Relaxed structures: HgZn3S2Se2

Biaxial strain was applied to HgZn3S2Se2 in the (0001) plane. Positive strain is tensile. Indices refer to the conventional cell of the ordered crystal (R3m). The atoms and the rest of the lattice relaxed, so that the only stress is the imposed one.

HgZn3S2Se2 (R3m), relaxed in HSE06 (VASP):
{"group": "R3m", "cell": {"a": 3.996, "c": 39.769}, "sites": [["Hg", "3a", 0, 0, 0.414], ["S", "3a", 0, 0, 0.5244], ["S", "3a", 0, 0, 0.9347], ["Se", "3a", 0, 0, 0.1115], ["Se", "3a", 0, 0, 0.3483], ["Zn", "3a", 0, 0, 0.1733], ["Zn", "3a", 0, 0, 0.5834], ["Zn", "3a", 0, 0, 0.9936]]}

HgZn3S2Se2 (R3m), relaxed in PBEsol (VASP):
{"group": "R3m", "cell": {"a": 3.949, "c": 39.461}, "sites": [["Hg", "3a", 0, 0, 0.4136], ["S", "3a", 0, 0, 0.5247], ["S", "3a", 0, 0, 0.9345], ["Se", "3a", 0, 0, 0.1121], ["Se", "3a", 0, 0, 0.3479], ["Zn", "3a", 0, 0, 0.1738], ["Zn", "3a", 0, 0, 0.5834], ["Zn", "3a", 0, 0, 0.9931]]}

HgZn3S2Se2 (R3m), relaxed in r2SCAN (VASP):
{"group": "R3m", "cell": {"a": 3.971, "c": 39.714}, "sites": [["Hg", "3a", 0, 0, 0.5865], ["S", "3a", 0, 0, 0.0654], ["S", "3a", 0, 0, 0.4752], ["Se", "3a", 0, 0, 0.6523], ["Se", "3a", 0, 0, 0.8877], ["Zn", "3a", 0, 0, 0.0069], ["Zn", "3a", 0, 0, 0.4166], ["Zn", "3a", 0, 0, 0.8262]]}

HgZn3S2Se2 (R3m), -1% biaxial strain in the (0001) plane, relaxed in HSE06 (VASP):
{"group": "R3m", "cell": {"a": 3.956, "c": 40.026}, "sites": [["Hg", "3a", 0, 0, 0.5863], ["S", "3a", 0, 0, 0.0651], ["S", "3a", 0, 0, 0.4753], ["Se", "3a", 0, 0, 0.6515], ["Se", "3a", 0, 0, 0.8882], ["Zn", "3a", 0, 0, 0.0066], ["Zn", "3a", 0, 0, 0.4168], ["Zn", "3a", 0, 0, 0.8268]]}

HgZn3S2Se2 (R3m), -1% biaxial strain in the (0001) plane, relaxed in PBEsol (VASP):
{"group": "R3m", "cell": {"a": 3.91, "c": 39.729}, "sites": [["Hg", "3a", 0, 0, 0.5868], ["S", "3a", 0, 0, 0.0653], ["S", "3a", 0, 0, 0.4751], ["Se", "3a", 0, 0, 0.6519], ["Se", "3a", 0, 0, 0.8875], ["Zn", "3a", 0, 0, 0.0071], ["Zn", "3a", 0, 0, 0.4168], ["Zn", "3a", 0, 0, 0.8263]]}

HgZn3S2Se2 (R3m), -1% biaxial strain in the (0001) plane, relaxed in r2SCAN (VASP):
{"group": "R3m", "cell": {"a": 3.931, "c": 39.965}, "sites": [["Hg", "3a", 0, 0, 0.4131], ["S", "3a", 0, 0, 0.525], ["S", "3a", 0, 0, 0.9348], ["Se", "3a", 0, 0, 0.1126], ["Se", "3a", 0, 0, 0.3479], ["Zn", "3a", 0, 0, 0.1736], ["Zn", "3a", 0, 0, 0.5833], ["Zn", "3a", 0, 0, 0.9929]]}

HgZn3S2Se2 (R3m), +1% biaxial strain in the (0001) plane, relaxed in HSE06 (VASP):
{"group": "R3m", "cell": {"a": 4.036, "c": 39.519}, "sites": [["Hg", "3a", 0, 0, 0.4145], ["S", "3a", 0, 0, 0.5242], ["S", "3a", 0, 0, 0.9345], ["Se", "3a", 0, 0, 0.1112], ["Se", "3a", 0, 0, 0.3481], ["Zn", "3a", 0, 0, 0.1735], ["Zn", "3a", 0, 0, 0.5835], ["Zn", "3a", 0, 0, 0.9938]]}

HgZn3S2Se2 (R3m), +1% biaxial strain in the (0001) plane, relaxed in PBEsol (VASP):
{"group": "R3m", "cell": {"a": 3.989, "c": 39.202}, "sites": [["Hg", "3a", 0, 0, 0.586], ["S", "3a", 0, 0, 0.0657], ["S", "3a", 0, 0, 0.4756], ["Se", "3a", 0, 0, 0.6523], ["Se", "3a", 0, 0, 0.8882], ["Zn", "3a", 0, 0, 0.0066], ["Zn", "3a", 0, 0, 0.4164], ["Zn", "3a", 0, 0, 0.826]]}

HgZn3S2Se2 (R3m), +1% biaxial strain in the (0001) plane, relaxed in r2SCAN (VASP):
{"group": "R3m", "cell": {"a": 4.011, "c": 39.472}, "sites": [["Hg", "3a", 0, 0, 0.4139], ["S", "3a", 0, 0, 0.5245], ["S", "3a", 0, 0, 0.9344], ["Se", "3a", 0, 0, 0.1119], ["Se", "3a", 0, 0, 0.3476], ["Zn", "3a", 0, 0, 0.1739], ["Zn", "3a", 0, 0, 0.5836], ["Zn", "3a", 0, 0, 0.9934]]}

HgZn3S2Se2 (R3m), +2% biaxial strain in the (0001) plane, relaxed in HSE06 (VASP):
{"group": "R3m", "cell": {"a": 4.076, "c": 39.274}, "sites": [["Hg", "3a", 0, 0, 0.4149], ["S", "3a", 0, 0, 0.524], ["S", "3a", 0, 0, 0.9344], ["Se", "3a", 0, 0, 0.1108], ["Se", "3a", 0, 0, 0.3479], ["Zn", "3a", 0, 0, 0.1736], ["Zn", "3a", 0, 0, 0.5837], ["Zn", "3a", 0, 0, 0.9941]]}

HgZn3S2Se2 (R3m), +2% biaxial strain in the (0001) plane, relaxed in PBEsol (VASP):
{"group": "R3m", "cell": {"a": 4.028, "c": 38.947}, "sites": [["Hg", "3a", 0, 0, 0.4145], ["S", "3a", 0, 0, 0.5241], ["S", "3a", 0, 0, 0.9341], ["Se", "3a", 0, 0, 0.1115], ["Se", "3a", 0, 0, 0.3475], ["Zn", "3a", 0, 0, 0.1741], ["Zn", "3a", 0, 0, 0.5837], ["Zn", "3a", 0, 0, 0.9937]]}

HgZn3S2Se2 (R3m), +2% biaxial strain in the (0001) plane, relaxed in r2SCAN (VASP):
{"group": "R3m", "cell": {"a": 4.05, "c": 39.222}, "sites": [["Hg", "3a", 0, 0, 0.4143], ["S", "3a", 0, 0, 0.5243], ["S", "3a", 0, 0, 0.9343], ["Se", "3a", 0, 0, 0.1116], ["Se", "3a", 0, 0, 0.3474], ["Zn", "3a", 0, 0, 0.1739], ["Zn", "3a", 0, 0, 0.5837], ["Zn", "3a", 0, 0, 0.9937]]}

HgZn3S2Se2 (R3m), +2% biaxial strain in the (0001) plane, other dimensions held, relaxed in HSE06 (VASP):
{"group": "R3m", "cell": {"a": 4.076, "c": 39.77}, "sites": [["Hg", "3a", 0, 0, 0.4147], ["S", "3a", 0, 0, 0.5242], ["S", "3a", 0, 0, 0.9346], ["Se", "3a", 0, 0, 0.1109], ["Se", "3a", 0, 0, 0.3481], ["Zn", "3a", 0, 0, 0.1733], ["Zn", "3a", 0, 0, 0.5835], ["Zn", "3a", 0, 0, 0.9939]]}

HgZn3S2Se2 (R3m), +2% biaxial strain in the (0001) plane, other dimensions held, relaxed in PBEsol (VASP):
{"group": "R3m", "cell": {"a": 4.028, "c": 39.462}, "sites": [["Hg", "3a", 0, 0, 0.4143], ["S", "3a", 0, 0, 0.5244], ["S", "3a", 0, 0, 0.9344], ["Se", "3a", 0, 0, 0.1116], ["Se", "3a", 0, 0, 0.3478], ["Zn", "3a", 0, 0, 0.1738], ["Zn", "3a", 0, 0, 0.5835], ["Zn", "3a", 0, 0, 0.9935]]}

HgZn3S2Se2 (R3m), +2% biaxial strain in the (0001) plane, other dimensions held, relaxed in r2SCAN (VASP):
{"group": "R3m", "cell": {"a": 4.05, "c": 39.714}, "sites": [["Hg", "3a", 0, 0, 0.4142], ["S", "3a", 0, 0, 0.5245], ["S", "3a", 0, 0, 0.9345], ["Se", "3a", 0, 0, 0.1117], ["Se", "3a", 0, 0, 0.3476], ["Zn", "3a", 0, 0, 0.1738], ["Zn", "3a", 0, 0, 0.5835], ["Zn", "3a", 0, 0, 0.9934]]}
